Relaxed structures: AuCu2SiS4

Films of AuCu2SiS4 with (100) faces were cut to different thicknesses. Each has the bulk's composition, and bare surfaces. Indices refer to the conventional cell of the ordered crystal (I-42m). The in-plane lattice was held at the bulk's, and all atoms relaxed.

The (100) surface of AuCu2SiS4 (I-42m), 5.4 Å film, relaxed in r2SCAN:
16
Lattice="5.4216 0 0 0 10.0888 0 0 0 18.1071" pbc="T T F"
S 1.451 1.18 6.405
S 3.971 8.908 6.405
Si 2.711 0 7.553
Cu 0.118 1.994 7.921
Cu 5.304 8.095 7.921
Au 2.711 5.044 8.402
S 3.683 1.355 9.035
S 1.739 8.734 9.035
S 0.972 3.689 9.072
S 4.45 6.399 9.072
Au 0 0 9.705
Cu 2.829 3.051 10.186
Cu 2.593 7.038 10.186
Si 0 5.044 10.554
S 4.162 3.864 11.703
S 1.26 6.225 11.703

The (100) surface of AuCu2SiS4 (I-42m), 5.4 Å film, relaxed in PBEsol:
16
Lattice="5.3621 0 0 0 10.0659 0 0 0 18.1071" pbc="T T F"
S 1.378 1.133 6.369
S 3.985 8.933 6.369
Si 2.681 0 7.539
Cu 0.145 2.011 7.911
Cu 5.217 8.055 7.911
Au 2.681 5.033 8.467
S 3.646 1.376 9.004
S 1.716 8.69 9.004
S 0.965 3.657 9.103
S 4.397 6.409 9.103
Au 0 0 9.64
Cu 2.827 3.022 10.196
Cu 2.536 7.044 10.196
Si 0 5.033 10.568
S 4.059 3.9 11.739
S 1.304 6.166 11.739

The (100) surface of AuCu2SiS4 (I-42m), 8.0 Å film, relaxed in r2SCAN:
24
Lattice="5.4216 0 0 0 10.0888 0 0 0 20.7866" pbc="T T F"
S 1.607 1.339 6.321
S 3.814 8.749 6.321
Si 2.711 0 7.455
Cu 0.231 1.882 7.88
Cu 5.19 8.207 7.88
Au 2.711 5.044 8.603
S 3.843 1.213 8.894
S 1.579 8.876 8.894
S 1.041 3.612 9.13
S 4.38 6.477 9.13
Au 0 0 10.393
Cu 2.711 2.496 10.393
Si 0 5.044 10.393
Cu 2.711 7.593 10.393
S 4.38 3.612 11.656
S 1.041 6.477 11.656
S 1.579 1.213 11.893
S 3.843 8.876 11.893
Au 2.711 5.044 12.184
Cu 5.19 1.882 12.907
Cu 0.231 8.207 12.907
Si 2.711 0 13.332
S 3.814 1.339 14.466
S 1.607 8.749 14.466

The (100) surface of AuCu2SiS4 (I-42m), 8.0 Å film, relaxed in PBEsol:
24
Lattice="5.3621 0 0 0 10.0659 0 0 0 20.7866" pbc="T T F"
S 1.586 1.349 6.337
S 3.776 8.717 6.337
Si 2.681 0 7.475
Cu 0.249 1.831 7.932
Cu 5.113 8.235 7.932
Au 2.681 5.033 8.657
S 3.796 1.215 8.932
S 1.566 8.851 8.932
S 1.029 3.578 9.126
S 4.333 6.488 9.126
Au 0 0 10.393
Cu 2.681 2.533 10.393
Si 0 5.033 10.393
Cu 2.681 7.533 10.393
S 4.333 3.578 11.661
S 1.029 6.488 11.661
S 1.566 1.215 11.854
S 3.796 8.851 11.854
Au 2.681 5.033 12.129
Cu 5.113 1.831 12.855
Cu 0.249 8.235 12.855
Si 2.681 0 13.312
S 3.776 1.349 14.45
S 1.586 8.717 14.45

The (100) surface of AuCu2SiS4 (I-42m), 10.7 Å film, relaxed in r2SCAN:
32
Lattice="5.4216 0 0 0 10.0888 0 0 0 23.4662" pbc="T T F"
S 1.532 1.273 6.308
S 3.889 8.815 6.308
Si 2.711 0 7.443
Cu 0.205 1.914 7.875
Cu 5.216 8.175 7.875
Au 2.711 5.044 8.597
S 3.797 1.272 8.876
S 1.624 8.817 8.876
S 1.015 3.623 9.126
S 4.407 6.466 9.126
Au 0 0 10.201
Cu 2.672 2.521 10.371
Si 0 5.044 10.412
Cu 2.749 7.568 10.371
S 4.147 3.802 11.605
S 1.275 6.287 11.605
S 1.436 1.242 11.861
S 3.985 8.847 11.861
Si 2.711 0 13.054
Cu 5.383 2.524 13.095
Cu 0.038 7.565 13.095
Au 2.711 5.044 13.265
S 3.726 1.422 14.34
S 1.696 8.667 14.34
S 1.087 3.772 14.59
S 4.335 6.317 14.59
Au 0 0 14.869
Cu 2.916 3.13 15.591
Cu 2.505 6.959 15.591
Si 0 5.044 16.023
S 4.243 3.771 17.158
S 1.179 6.318 17.158

The (100) surface of AuCu2SiS4 (I-42m), 10.7 Å film, relaxed in PBEsol:
32
Lattice="5.3621 0 0 0 10.0659 0 0 0 23.4662" pbc="T T F"
S 1.474 1.245 6.344
S 3.888 8.821 6.344
Si 2.681 0 7.492
Cu 0.213 1.876 7.951
Cu 5.149 8.19 7.951
Au 2.681 5.033 8.684
S 3.734 1.298 8.936
S 1.628 8.768 8.936
S 0.988 3.603 9.145
S 4.374 6.463 9.145
Au 0 0 10.169
Cu 2.62 2.557 10.4
Si 0 5.033 10.447
Cu 2.743 7.509 10.4
S 4.072 3.785 11.646
S 1.29 6.281 11.646
S 1.391 1.248 11.821
S 3.971 8.818 11.821
Si 2.681 0 13.019
Cu 5.301 2.476 13.066
Cu 0.061 7.59 13.066
Au 2.681 5.033 13.298
S 3.669 1.43 14.321
S 1.693 8.636 14.321
S 1.053 3.735 14.53
S 4.309 6.33 14.53
Au 0 0 14.782
Cu 2.894 3.157 15.516
Cu 2.468 6.909 15.516
Si 0 5.033 15.974
S 4.155 3.788 17.122
S 1.207 6.278 17.122

The (100) surface of AuCu2SiS4 (I-42m), 13.4 Å film, relaxed in r2SCAN:
40
Lattice="5.4216 0 0 0 10.0888 0 0 0 26.1458" pbc="T T F"
S 1.567 1.304 6.295
S 3.855 8.785 6.295
Si 2.711 0 7.431
Cu 0.214 1.903 7.854
Cu 5.208 8.186 7.854
Au 2.711 5.044 8.572
S 3.824 1.239 8.867
S 1.597 8.849 8.867
S 1.023 3.619 9.099
S 4.399 6.47 9.099
Au 0 0 10.294
Cu 2.692 2.517 10.331
Cu 2.73 7.572 10.331
Si 0 5.044 10.373
S 4.184 3.768 11.571
S 1.238 6.32 11.571
S 1.489 1.275 11.862
S 3.932 8.814 11.862
Si 2.711 0 13.073
Cu 0 2.539 13.073
Au 2.711 5.044 13.073
Cu 0 7.549 13.073
S 3.932 1.275 14.284
S 1.489 8.814 14.284
S 1.238 3.768 14.575
S 4.184 6.32 14.575
Cu 2.73 2.517 15.814
Si 0 5.044 15.773
Cu 2.692 7.572 15.814
Au 0 0 15.851
S 4.399 3.619 17.047
S 1.023 6.47 17.047
S 1.597 1.239 17.279
S 3.824 8.849 17.279
Au 2.711 5.044 17.574
Cu 5.208 1.903 18.292
Cu 0.214 8.186 18.292
Si 2.711 0 18.715
S 3.855 1.304 19.851
S 1.567 8.785 19.851

The (100) surface of AuCu2SiS4 (I-42m), 13.4 Å film, relaxed in PBEsol:
40
Lattice="5.3621 0 0 0 10.0659 0 0 0 26.1458" pbc="T T F"
S 1.516 1.285 6.343
S 3.846 8.781 6.343
Si 2.681 0 7.488
Cu 0.223 1.861 7.943
Cu 5.14 8.205 7.943
Au 2.681 5.033 8.663
S 3.765 1.255 8.941
S 1.597 8.811 8.941
S 1.003 3.595 9.127
S 4.359 6.471 9.127
Au 0 0 10.295
Cu 2.638 2.542 10.371
Si 0 5.033 10.408
Cu 2.724 7.524 10.371
S 4.123 3.74 11.612
S 1.239 6.326 11.612
S 1.451 1.276 11.856
S 3.911 8.79 11.856
Si 2.681 0 13.073
Cu 0 2.524 13.073
Au 2.681 5.033 13.073
Cu 0 7.541 13.073
S 3.911 1.276 14.29
S 1.451 8.79 14.29
S 1.239 3.74 14.534
S 4.123 6.326 14.534
Si 0 5.033 15.738
Cu 2.724 2.542 15.775
Cu 2.638 7.524 15.775
Au 0 0 15.85
S 4.359 3.595 17.018
S 1.003 6.471 17.018
S 1.597 1.255 17.205
S 3.765 8.811 17.205
Au 2.681 5.033 17.483
Cu 5.14 1.861 18.203
Cu 0.223 8.205 18.203
Si 2.681 0 18.658
S 3.846 1.285 19.803
S 1.516 8.781 19.803
